Relaxed structures from a DFT study of interstitial Zn in GaAs (F-43m)

They can include metastable forms and reference structures, such as a clean host or a free molecule. Learned potentials proposed many of the starting structures, and made any amorphous part.

A periodic cell (As27Ga27Zn, charge +1, net moment 1 μB), relaxed in DD-RSH-CAM:
55
Lattice="-8.502 0 8.502 0 8.502 8.502 -8.502 8.502 0" pbc="T T T"
Ga -0.051 0.027 0.061
Ga -2.761 2.749 0.053
Ga -5.65 5.655 0.067
Ga -2.752 0.025 2.766
Ga -0.045 2.746 2.768
Ga -5.652 2.823 2.833
Ga -8.482 5.658 2.832
Ga -2.831 5.654 2.834
Ga -5.659 8.485 2.834
As -4.24 4.238 4.244
As -7.068 7.07 4.245
As -9.908 9.901 4.258
Ga -5.659 0.033 5.657
Ga -8.482 2.825 5.662
Ga -11.248 5.656 5.663
Ga -5.655 5.654 5.658
Ga -0.062 5.658 5.652
Ga -8.479 8.484 5.653
Ga -2.831 8.486 5.664
Ga -5.656 11.249 5.658
Ga -11.331 11.326 5.655
As -7.069 4.239 7.073
As -9.892 7.091 7.088
As -4.241 7.07 7.074
As -12.733 9.912 7.083
As -7.084 9.897 7.088
As -9.921 12.731 7.085
Ga -5.659 2.824 8.484
Ga -8.481 5.653 8.482
Ga -2.828 5.66 8.486
Ga -11.32 8.498 8.495
Ga -5.65 8.485 8.484
Ga -8.492 11.329 8.494
As -9.905 4.264 9.912
As -12.727 7.091 9.924
As -7.087 7.091 9.895
As -15.558 9.901 9.908
As -9.907 9.917 9.908
As -4.253 9.899 9.917
As -12.732 12.732 9.895
As -7.082 12.73 9.925
As -9.905 15.56 9.912
Ga -5.664 5.657 11.254
Ga -8.496 8.499 11.319
Ga -11.322 11.329 11.322
As -9.921 7.093 12.73
As -12.728 9.899 12.732
As -7.083 9.913 12.735
As -15.625 12.697 12.694
As -9.892 12.73 12.733
As -12.705 15.605 12.706
Zn -14.161 14.152 14.162
As -9.902 9.901 15.563
As -12.687 12.694 15.63
As -15.613 15.606 15.617

A periodic cell (As27Ga27Zn, charge -2), relaxed in DD-RSH-CAM:
55
Lattice="-8.502 0 8.502 0 8.502 8.502 -8.502 8.502 0" pbc="T T T"
Ga -0.01 0.02 0.023
Ga -2.87 2.856 0.018
Ga -5.686 5.681 0.075
Ga -5.681 2.839 2.85
Ga -8.444 5.673 2.85
Ga -11.342 8.505 2.85
Ga -0.035 2.866 2.863
As -4.277 4.296 4.256
As -7.095 7.145 4.265
As -9.957 9.948 4.254
Ga -5.687 0.004 5.69
Ga -8.515 2.857 5.661
Ga -2.858 2.872 5.676
Ga -11.336 5.656 5.7
Ga -5.689 5.719 5.688
Ga -0.038 5.686 5.717
Ga -8.549 8.521 5.667
Ga -2.838 8.523 5.7
Ga -5.78 11.249 5.79
As -7.107 4.28 7.087
As -9.943 7.102 7.084
As -4.261 7.118 7.109
As -12.782 9.947 7.079
As -9.943 12.774 7.098
As -7.175 9.853 7.179
Ga -5.675 2.862 8.501
Ga -8.521 5.688 8.512
Ga -11.363 8.52 8.479
Ga -8.51 11.367 8.519
Ga -11.314 14.19 8.507
Ga -5.672 8.487 8.558
As -9.948 4.281 9.928
As -12.767 7.147 9.934
As -9.846 9.849 9.855
As -4.255 9.934 9.935
As -15.61 9.972 9.93
As -12.719 12.752 9.869
As -7.088 12.773 9.939
As -9.908 15.607 9.945
As -7.083 7.061 9.954
Ga -11.241 11.234 11.246
Ga -11.349 5.721 11.346
Ga -14.189 8.542 11.347
Ga -8.476 8.486 11.369
Ga -14.185 14.126 11.354
As -9.887 12.775 12.701
As -9.932 7.122 12.776
As -12.768 9.931 12.771
As -7.099 9.939 12.779
Zn -12.741 12.658 12.776
As -15.669 12.755 12.822
As -12.775 15.641 12.762
As -9.931 9.965 15.606
As -15.6 15.611 15.622
As -12.828 12.778 15.652

A periodic cell (As27Ga27Zn, charge -1, net moment 1 μB), relaxed in DD-RSH-CAM:
55
Lattice="-8.502 0 8.502 0 8.502 8.502 -8.502 8.502 0" pbc="T T T"
Ga -0.011 0.02 0.019
Ga -2.86 2.855 0.018
Ga -5.693 5.683 0.052
Ga -2.841 0.017 2.846
Ga -5.684 2.849 2.847
Ga -8.476 5.68 2.837
Ga -5.69 8.525 2.842
Ga -0.027 2.86 2.862
As -4.273 4.285 4.261
As -7.102 7.124 4.262
As -9.947 9.943 4.257
Ga -5.686 0.015 5.689
Ga -8.515 2.856 5.669
Ga -2.858 2.859 5.677
Ga -11.315 5.69 5.719
Ga -5.69 5.706 5.684
Ga -0.038 5.684 5.704
Ga -8.543 8.517 5.666
Ga -2.84 8.521 5.694
Ga -5.776 11.247 5.787
As -7.104 4.275 7.094
As -9.921 7.114 7.109
As -4.266 7.116 7.102
As -12.777 9.94 7.09
As -9.944 12.773 7.092
As -7.175 9.859 7.177
Ga -5.675 2.857 8.505
Ga -8.512 5.681 8.522
Ga -2.827 5.688 8.494
Ga -11.364 8.516 8.491
Ga -5.67 8.497 8.549
Ga -8.519 11.37 8.516
As -9.939 4.276 9.931
As -12.768 7.125 9.932
As -9.853 9.857 9.863
As -4.26 9.938 9.936
As -15.606 9.96 9.932
As -12.726 12.757 9.881
As -7.094 12.773 9.936
As -9.924 15.606 9.934
As -7.087 7.081 9.95
Ga -11.35 5.705 11.348
Ga -11.252 11.246 11.253
Ga -14.185 14.163 11.347
Ga -8.485 8.496 11.37
As -9.898 12.772 12.724
As -9.933 7.115 12.772
As -12.768 9.924 12.768
As -7.095 9.939 12.775
Zn -12.748 12.671 12.787
As -15.65 12.757 12.813
As -12.761 15.646 12.774
As -9.93 9.954 15.605
As -12.807 12.774 15.64
As -15.603 15.607 15.611

A periodic cell (As27Ga27Zn, charge +2), relaxed in HSE06:
55
Lattice="-8.502 0 8.502 0 8.502 8.502 -8.502 8.502 0" pbc="T T T"
Ga -0.05 0.039 0.056
Ga -2.743 2.733 0.072
Ga -5.645 5.661 0.091
Ga -2.765 0.034 2.769
Ga -0.064 2.735 2.751
Ga -5.656 2.831 2.837
Ga -8.475 5.655 2.841
Ga -2.836 5.651 2.841
Ga -5.655 8.475 2.846
As -4.239 4.235 4.245
As -7.063 7.064 4.25
As -9.91 9.893 4.272
Ga -0.086 5.664 5.647
Ga -5.659 0.083 5.658
Ga -8.479 2.833 5.659
Ga -2.832 2.831 5.66
Ga -5.653 5.646 5.658
Ga -11.225 5.66 5.668
Ga -8.469 8.474 5.658
Ga -2.842 8.477 5.658
Ga -5.655 11.237 5.657
As -7.069 4.237 7.071
As -9.889 7.094 7.098
As -4.244 7.066 7.069
As -12.723 9.919 7.094
As -7.085 9.902 7.088
As -9.917 12.731 7.085
Ga -5.657 2.833 8.479
Ga -8.474 5.65 8.474
Ga -2.837 5.656 8.477
Ga -11.312 8.504 8.501
Ga -5.656 8.476 8.471
Ga -8.491 11.331 8.493
As -9.904 4.268 9.912
As -12.715 7.096 9.928
As -7.097 7.096 9.888
As -15.543 9.895 9.908
As -9.908 9.928 9.907
As -4.268 9.893 9.916
As -12.733 12.731 9.895
As -7.082 12.729 9.923
As -9.908 15.541 9.913
Ga -5.669 5.661 11.225
Ga -8.502 8.506 11.31
Ga -11.324 11.333 11.321
As -9.923 7.1 12.719
As -12.725 9.903 12.728
As -7.095 9.92 12.724
As -15.616 12.71 12.699
As -9.895 12.729 12.733
As -12.726 15.592 12.726
Zn -14.16 14.121 14.174
As -9.902 9.895 15.549
As -12.691 12.704 15.624
As -15.595 15.599 15.6

A periodic cell (As27Ga27Zn), relaxed in HSE06:
55
Lattice="-8.502 0 8.502 0 8.502 8.502 -8.502 8.502 0" pbc="T T T"
Ga -0.017 0.026 0.021
Ga -2.852 2.855 0.026
Ga -5.695 5.693 0.035
Ga -8.5 5.69 2.834
Ga -5.693 8.515 2.84
Ga -2.849 0.027 2.852
Ga -5.681 2.851 2.854
Ga -0.024 2.858 2.862
As -4.268 4.283 4.264
As -7.105 7.11 4.264
As -9.944 9.942 4.264
Ga -5.688 0.022 5.689
Ga -8.512 2.85 5.68
Ga -2.861 2.853 5.678
Ga -11.306 5.705 5.719
Ga -5.687 5.696 5.683
Ga -0.033 5.688 5.694
Ga -8.538 8.515 5.664
Ga -2.841 8.516 5.693
Ga -5.76 11.259 5.773
As -7.101 4.276 7.1
As -9.912 7.117 7.116
As -4.27 7.113 7.103
As -12.773 9.934 7.095
As -9.941 12.771 7.089
As -7.166 9.869 7.166
Ga -5.681 2.848 8.506
Ga -8.509 5.677 8.524
Ga -2.834 5.691 8.491
Ga -11.364 8.511 8.495
Ga -5.67 8.506 8.542
Ga -8.518 11.369 8.513
As -9.931 4.279 9.936
As -12.766 7.113 9.933
As -7.092 7.094 9.943
As -9.859 9.864 9.867
As -4.265 9.938 9.94
As -15.606 9.952 9.937
As -12.731 12.753 9.887
As -7.095 12.771 9.94
As -9.936 15.608 9.934
Ga -5.685 5.68 11.327
Ga -11.268 11.251 11.263
Ga -11.348 5.698 11.35
Ga -8.49 8.502 11.368
As -9.904 12.759 12.742
As -9.93 7.113 12.771
As -12.768 9.914 12.77
As -7.095 9.936 12.774
Zn -12.754 12.677 12.778
As -15.631 12.76 12.8
As -12.761 15.638 12.779
As -9.933 9.948 15.608
As -12.786 12.767 15.636
As -15.609 15.608 15.61

A periodic cell (As27Ga27Zn, charge +1, atomic moments summing to 0.6 μB), relaxed in HSE06:
55
Lattice="-8.502 0 8.502 0 8.502 8.502 -8.502 8.502 0" pbc="T T T"
Ga -2.764 2.752 0.05
Ga -0.049 0.025 0.058
Ga -5.65 5.655 0.066
Ga -2.755 0.024 2.768
Ga -0.043 2.748 2.771
Ga -5.652 2.823 2.832
Ga -8.483 5.659 2.832
Ga -2.83 5.654 2.833
Ga -5.659 8.486 2.834
As -4.24 4.239 4.244
As -7.067 7.07 4.244
As -9.908 9.9 4.256
Ga -5.658 0.035 5.657
Ga -8.483 2.825 5.662
Ga -11.249 5.656 5.664
Ga -5.655 5.654 5.658
Ga -0.061 5.658 5.652
Ga -8.479 8.484 5.653
Ga -2.831 8.486 5.664
Ga -11.331 11.326 5.655
Ga -5.656 11.251 5.659
As -7.069 4.239 7.073
As -9.892 7.091 7.088
As -4.241 7.07 7.073
As -12.732 9.912 7.084
As -7.084 9.897 7.088
As -9.92 12.731 7.085
Ga -5.659 2.824 8.485
Ga -8.481 5.652 8.483
Ga -2.828 5.66 8.486
Ga -11.319 8.498 8.496
Ga -5.65 8.485 8.484
Ga -8.492 11.328 8.494
As -9.904 4.261 9.912
As -12.727 7.09 9.924
As -7.086 7.09 9.894
As -15.56 9.901 9.908
As -9.907 9.916 9.908
As -4.251 9.899 9.916
As -12.733 12.732 9.896
As -7.082 12.73 9.925
As -9.905 15.562 9.912
Ga -5.664 5.657 11.255
Ga -8.495 8.499 11.319
Ga -11.322 11.329 11.322
As -9.921 7.092 12.73
As -12.728 9.899 12.732
As -7.083 9.913 12.734
As -15.623 12.7 12.696
As -9.892 12.73 12.734
As -12.708 15.602 12.71
Zn -14.162 14.152 14.162
As -9.902 9.901 15.565
As -12.689 12.697 15.628
As -15.609 15.603 15.614

A periodic cell (As27Ga27Zn, charge -2), relaxed in HSE06:
55
Lattice="-8.502 0 8.502 0 8.502 8.502 -8.502 8.502 0" pbc="T T T"
Ga -0.009 0.02 0.023
Ga -2.871 2.857 0.017
Ga -5.686 5.678 0.078
Ga -8.445 5.673 2.849
Ga -5.681 2.844 2.85
Ga -0.032 2.859 2.862
Ga -11.339 8.511 2.851
As -4.276 4.291 4.258
As -7.1 7.14 4.264
As -9.956 9.947 4.256
Ga -5.686 0.009 5.694
Ga -8.515 2.858 5.66
Ga -2.856 2.868 5.68
Ga -11.348 5.662 5.69
Ga -5.687 5.715 5.688
Ga -8.549 8.52 5.671
Ga -2.841 8.524 5.695
Ga -8.535 14.185 5.72
Ga -5.769 11.263 5.782
As -7.106 4.275 7.088
As -9.948 7.097 7.079
As -4.261 7.116 7.11
As -12.779 9.944 7.08
As -9.941 12.769 7.098
As -7.167 9.861 7.168
Ga -5.673 2.856 8.502
Ga -8.522 5.686 8.512
Ga -11.358 8.518 8.48
Ga -8.509 11.359 8.52
Ga -11.312 14.187 8.507
Ga -5.672 8.491 8.556
As -9.948 4.277 9.928
As -12.768 7.143 9.93
As -9.857 9.857 9.864
As -4.256 9.933 9.938
As -15.609 9.964 9.93
As -12.724 12.755 9.864
As -7.093 12.77 9.936
As -9.91 15.607 9.943
As -7.081 7.062 9.955
Ga -11.35 5.716 11.348
Ga -14.186 8.534 11.349
Ga -11.25 11.249 11.257
Ga -8.477 8.488 11.367
Ga -14.175 14.133 11.363
As -9.882 12.781 12.704
As -9.929 7.118 12.775
As -12.773 9.926 12.766
As -7.097 9.936 12.778
Zn -12.741 12.666 12.777
As -15.673 12.758 12.814
As -12.777 15.66 12.76
As -9.932 9.959 15.604
As -15.6 15.609 15.623
As -12.827 12.783 15.657

A periodic cell (As27Ga27Zn, charge -1, atomic moments summing to 0.6 μB), relaxed in HSE06:
55
Lattice="-8.502 0 8.502 0 8.502 8.502 -8.502 8.502 0" pbc="T T T"
Ga -0.011 0.02 0.019
Ga -2.861 2.855 0.018
Ga -5.693 5.681 0.054
Ga -2.84 0.021 2.847
Ga -5.686 2.851 2.847
Ga -8.477 5.679 2.837
Ga -5.688 8.522 2.843
Ga -0.026 2.855 2.861
As -4.272 4.282 4.262
As -7.105 7.122 4.262
As -9.947 9.942 4.26
Ga -5.686 0.018 5.692
Ga -8.514 2.855 5.668
Ga -2.856 2.858 5.679
Ga -11.324 5.69 5.711
Ga -5.689 5.704 5.684
Ga -0.036 5.682 5.707
Ga -8.542 8.516 5.67
Ga -2.841 8.521 5.691
Ga -5.768 11.259 5.778
As -7.104 4.274 7.095
As -9.927 7.109 7.104
As -4.265 7.114 7.103
As -12.775 9.939 7.089
As -9.942 12.77 7.094
As -7.167 9.866 7.168
Ga -5.674 2.854 8.505
Ga -8.512 5.683 8.522
Ga -2.825 5.686 8.496
Ga -11.36 8.516 8.492
Ga -5.672 8.499 8.547
Ga -8.519 11.362 8.517
As -9.938 4.275 9.932
As -12.768 7.123 9.93
As -9.863 9.864 9.872
As -4.262 9.936 9.938
As -15.606 9.955 9.931
As -12.731 12.759 9.875
As -7.099 12.771 9.933
As -9.924 15.607 9.934
As -7.083 7.079 9.953
Ga -11.351 5.704 11.348
Ga -11.261 11.259 11.261
Ga -8.486 8.496 11.367
Ga -14.176 14.162 11.355
As -9.892 12.774 12.727
As -9.931 7.112 12.773
As -12.77 9.919 12.766
As -7.094 9.936 12.774
Zn -12.748 12.676 12.787
As -15.656 12.758 12.807
As -12.762 15.658 12.773
As -9.929 9.951 15.605
As -12.806 12.776 15.646
As -15.603 15.606 15.612

A periodic cell (As27Ga27Zn, charge +2), relaxed in DD-RSH-CAM:
55
Lattice="-8.502 0 8.502 0 8.502 8.502 -8.502 8.502 0" pbc="T T T"
Ga -0.044 0.04 0.046
Ga -2.741 2.738 0.061
Ga -5.649 5.657 0.08
Ga -0.059 2.737 2.741
Ga -2.76 0.041 2.761
Ga -5.658 2.837 2.836
Ga -8.481 5.657 2.835
Ga -2.837 5.656 2.84
Ga -5.659 8.479 2.842
As -4.244 4.241 4.249
As -7.072 7.067 4.247
As -9.908 9.9 4.268
Ga -5.657 0.077 5.661
Ga -8.483 2.835 5.66
Ga -2.832 2.836 5.66
Ga -11.236 5.649 5.658
Ga -5.66 5.657 5.663
Ga -0.074 5.658 5.654
Ga -8.478 8.479 5.659
Ga -2.839 8.479 5.662
Ga -5.654 11.244 5.655
As -7.072 4.239 7.076
As -9.898 7.088 7.09
As -4.242 7.067 7.076
As -12.724 9.92 7.094
As -7.085 9.902 7.089
As -9.913 12.729 7.09
Ga -5.657 2.835 8.486
Ga -8.478 5.657 8.48
Ga -2.831 5.656 8.484
Ga -11.322 8.495 8.497
Ga -5.656 8.479 8.48
Ga -8.494 11.322 8.497
As -9.906 4.271 9.91
As -12.724 7.092 9.926
As -7.088 7.089 9.9
As -15.542 9.894 9.905
As -9.905 9.908 9.909
As -4.267 9.901 9.912
As -12.723 12.723 9.9
As -7.085 12.729 9.918
As -9.903 15.547 9.908
Ga -5.658 5.647 11.234
Ga -8.495 8.495 11.326
Ga -11.319 11.317 11.323
As -9.921 7.092 12.729
As -12.726 9.9 12.731
As -7.09 9.92 12.729
As -15.613 12.703 12.702
As -9.897 12.725 12.727
As -12.716 15.596 12.717
Zn -14.165 14.158 14.166
As -9.9 9.896 15.547
As -12.699 12.703 15.616
As -15.599 15.599 15.605

A periodic cell (As27Ga27Zn), relaxed in DD-RSH-CAM:
55
Lattice="-8.502 0 8.502 0 8.502 8.502 -8.502 8.502 0" pbc="T T T"
Ga -0.015 0.019 0.019
Ga -2.848 2.85 0.021
Ga -5.693 5.694 0.035
Ga -2.845 0.031 2.846
Ga -8.499 5.689 2.838
Ga -2.844 5.69 2.848
Ga -5.685 8.516 2.844
Ga -5.678 2.849 2.854
Ga -0.02 2.852 2.854
As -4.265 4.28 4.267
As -7.099 7.11 4.269
As -9.937 9.942 4.265
Ga -5.689 0.025 5.689
Ga -2.854 2.85 5.679
Ga -8.515 2.85 5.676
Ga -11.326 5.716 5.714
Ga -5.683 5.69 5.684
Ga -0.031 5.691 5.692
Ga -8.533 8.511 5.668
Ga -2.844 8.52 5.685
Ga -5.793 11.283 5.802
As -7.1 4.269 7.099
As -9.914 7.112 7.112
As -4.268 7.114 7.101
As -12.77 9.936 7.098
As -9.938 12.773 7.092
As -7.176 9.868 7.174
Ga -5.676 2.849 8.51
Ga -8.509 5.672 8.518
Ga -2.837 5.687 8.496
Ga -11.359 8.505 8.495
Ga -5.671 8.507 8.535
Ga -8.519 11.37 8.518
As -9.93 4.274 9.933
As -12.762 7.112 9.937
As -7.098 7.097 9.935
As -15.601 9.946 9.937
As -9.857 9.86 9.861
As -4.266 9.94 9.935
As -12.738 12.762 9.899
As -7.092 12.773 9.942
As -9.935 15.606 9.936
Ga -11.25 11.245 11.249
Ga -5.688 5.706 11.341
Ga -8.492 8.502 11.363
As -9.908 12.768 12.745
As -9.933 7.114 12.768
As -12.781 9.928 12.781
As -7.098 9.938 12.772
Zn -12.751 12.627 12.763
As -15.637 12.767 12.793
As -12.759 15.656 12.777
As -9.932 9.943 15.605
As -12.785 12.773 15.641
As -15.606 15.607 15.608

A periodic cell (As27Ga27Zn, charge +1, atomic moments summing to 0.6 μB), relaxed in DD-RSH-CAM:
55
Lattice="-8.502 0 8.502 0 8.502 8.502 -8.502 8.502 0" pbc="T T T"
Ga -2.752 2.746 0.048
Ga -0.045 0.03 0.05
Ga -5.654 5.654 0.054
Ga -2.752 0.025 2.759
Ga -0.042 2.748 2.759
Ga -5.656 2.829 2.832
Ga -8.489 5.66 2.831
Ga -2.833 5.658 2.835
Ga -5.662 8.488 2.835
As -4.242 4.241 4.246
As -7.072 7.07 4.244
As -9.909 9.905 4.254
Ga -5.658 0.031 5.66
Ga -8.485 2.83 5.66
Ga -2.829 2.828 5.658
Ga -11.261 5.649 5.659
Ga -5.659 5.657 5.66
Ga -0.048 5.656 5.658
Ga -8.486 8.488 5.654
Ga -2.833 8.485 5.665
Ga -5.652 11.255 5.657
As -7.07 4.24 7.076
As -9.898 7.087 7.085
As -4.242 7.069 7.077
As -12.732 9.913 7.085
As -7.085 9.899 7.087
As -9.916 12.732 7.088
Ga -8.484 5.657 8.485
Ga -11.325 8.494 8.497
Ga -5.653 8.488 8.487
Ga -14.159 11.331 8.489
Ga -8.493 11.326 8.497
Ga -11.329 14.162 8.49
As -9.906 4.267 9.911
As -12.733 7.088 9.922
As -7.082 7.086 9.901
As -15.554 9.9 9.904
As -9.903 9.905 9.908
As -4.254 9.904 9.914
As -12.728 12.731 9.902
As -7.084 12.734 9.921
As -9.901 15.563 9.905
Ga -5.658 5.651 11.268
Ga -8.493 8.493 11.328
Ga -11.32 11.321 11.32
As -9.918 7.087 12.737
As -12.726 9.899 12.731
As -7.081 9.913 12.737
As -15.621 12.692 12.696
As -9.898 12.729 12.73
As -12.703 15.605 12.706
Zn -14.164 14.16 14.164
As -9.899 9.9 15.555
As -12.688 12.69 15.627
As -15.61 15.607 15.616

A periodic cell (As27Ga27Zn, charge -2), relaxed in DD-RSH-CAM:
55
Lattice="-8.502 0 8.502 0 8.502 8.502 -8.502 8.502 0" pbc="T T T"
Ga -0.01 0.02 0.022
Ga -2.861 2.856 0.019
Ga -5.687 5.69 0.046
Ga -2.84 0.018 2.848
Ga -5.685 2.857 2.844
Ga -8.485 5.673 2.845
Ga -0.019 2.856 2.87
Ga -5.684 8.518 2.854
As -4.266 4.283 4.268
As -7.104 7.122 4.268
As -9.942 9.939 4.268
Ga -5.679 0.018 5.686
Ga -8.507 2.846 5.672
Ga -2.843 2.858 5.689
Ga -5.69 5.696 5.69
Ga -0.031 5.693 5.703
Ga -8.53 8.509 5.682
Ga -2.845 8.524 5.69
Ga -5.795 11.274 5.806
As -7.103 4.266 7.103
As -9.94 7.088 7.089
As -4.266 7.116 7.099
As -12.767 9.937 7.094
As -9.941 12.789 7.098
As -7.182 9.874 7.183
Ga -5.671 2.843 8.512
Ga -8.513 5.681 8.523
Ga -2.833 5.679 8.508
Ga -11.349 8.504 8.497
Ga -5.667 8.506 8.533
Ga -8.518 11.376 8.528
As -9.937 4.27 9.938
As -12.765 7.131 9.937
As -7.085 7.09 9.943
As -9.851 9.857 9.857
As -4.261 9.945 9.937
As -15.603 9.955 9.942
As -12.727 12.747 9.875
As -7.095 12.797 9.935
As -9.927 15.616 9.935
Ga -11.24 11.222 11.252
Ga -14.172 14.169 11.341
Ga -11.347 5.7 11.351
Ga -8.489 8.497 11.363
Zn -12.756 12.612 12.745
As -9.889 12.761 12.714
As -9.94 7.125 12.771
As -12.789 9.928 12.778
As -7.095 9.943 12.773
As -15.658 12.777 12.803
As -12.772 15.664 12.759
Ga -11.343 14.17 14.172
As -9.935 9.959 15.606
As -12.809 12.789 15.644
As -15.604 15.626 15.611

A periodic cell (As27Ga27Zn, charge -1, atomic moments summing to 0.6 μB), relaxed in DD-RSH-CAM:
55
Lattice="-8.502 0 8.502 0 8.502 8.502 -8.502 8.502 0" pbc="T T T"
Ga -0.012 0.019 0.018
Ga -2.856 2.853 0.019
Ga -5.689 5.689 0.046
Ga -2.84 0.026 2.844
Ga -8.484 5.681 2.84
Ga -5.683 8.52 2.848
Ga -5.681 2.85 2.851
Ga -0.021 2.854 2.859
As -4.268 4.284 4.266
As -7.099 7.118 4.269
As -9.942 9.943 4.264
Ga -5.685 0.018 5.688
Ga -8.514 2.85 5.671
Ga -2.854 2.854 5.68
Ga -11.334 5.689 5.693
Ga -5.686 5.694 5.687
Ga -0.032 5.689 5.699
Ga -8.535 8.51 5.671
Ga -2.848 8.523 5.685
Ga -5.796 11.286 5.809
As -7.102 4.266 7.099
As -9.927 7.099 7.099
As -4.268 7.117 7.102
As -12.772 9.937 7.094
As -9.942 12.778 7.093
As -7.18 9.866 7.177
Ga -5.672 2.848 8.511
Ga -8.511 5.676 8.518
Ga -2.832 5.684 8.5
Ga -11.356 8.505 8.49
Ga -5.672 8.503 8.538
Ga -8.519 11.371 8.521
As -9.935 4.273 9.933
As -12.761 7.124 9.937
As -7.09 7.085 9.944
As -9.856 9.857 9.858
As -4.263 9.941 9.934
As -15.602 9.951 9.937
As -12.733 12.759 9.889
As -7.092 12.779 9.94
As -9.927 15.61 9.936
Ga -11.347 5.697 11.349
Ga -11.246 11.239 11.252
Ga -5.675 5.684 11.35
Ga -8.489 8.498 11.362
As -9.897 12.77 12.728
As -9.935 7.12 12.77
As -12.788 9.935 12.78
As -7.097 9.938 12.774
Zn -12.751 12.623 12.764
As -15.65 12.77 12.798
As -12.759 15.662 12.77
As -9.934 9.949 15.604
As -12.796 12.784 15.647
As -15.604 15.613 15.612

A periodic cell (As27Ga27Zn, charge +1, atomic moments summing to 0.6 μB), relaxed in r2SCAN:
55
Lattice="-8.502 0 8.502 0 8.502 8.502 -8.502 8.502 0" pbc="T T T"
Ga -2.833 2.852 0.083
Ga -5.718 5.724 0.071
Ga -8.442 8.46 0.064
Ga -5.661 2.86 2.845
Ga -8.434 5.723 2.791
Ga -5.712 8.455 2.795
Ga -2.836 5.68 2.856
Ga -11.329 8.521 2.853
Ga -8.51 11.355 2.863
As -4.24 4.257 4.263
As -7.08 7.096 4.273
As -9.913 9.926 4.272
Ga -8.42 2.85 5.671
Ga -11.329 5.733 5.681
Ga -5.647 5.679 5.669
Ga -2.825 8.446 5.678
Ga -14.157 8.521 5.68
Ga -8.495 8.517 5.683
Ga -11.326 11.35 5.682
Ga -5.731 11.353 5.685
Ga -8.504 14.182 5.69
As -7.061 4.282 7.102
As -9.899 7.101 7.108
As -4.254 7.088 7.109
As -12.735 9.925 7.093
As -7.088 9.922 7.115
As -9.906 12.758 7.1
Ga -8.488 5.682 8.517
Ga -11.327 8.516 8.511
Ga -5.662 8.513 8.519
Ga -14.144 11.353 8.495
Ga -8.49 11.359 8.518
Ga -11.318 14.18 8.502
As -9.904 4.282 9.944
As -12.735 7.095 9.927
As -7.074 7.096 9.931
As -9.893 9.92 9.918
As -4.258 9.924 9.947
As -15.577 9.968 9.933
As -12.75 12.782 9.918
As -7.075 12.773 9.933
As -9.923 15.599 9.938
Ga -5.661 5.684 11.344
Ga -8.486 8.512 11.342
Ga -11.323 11.35 11.277
As -12.783 9.898 12.727
As -7.059 9.922 12.748
As -9.878 12.797 12.731
As -9.896 7.088 12.751
As -15.59 12.786 12.759
As -12.754 15.605 12.757
Zn -11.334 11.361 14.179
As -9.871 9.901 15.636
As -12.78 12.799 15.634
As -15.573 15.599 15.588
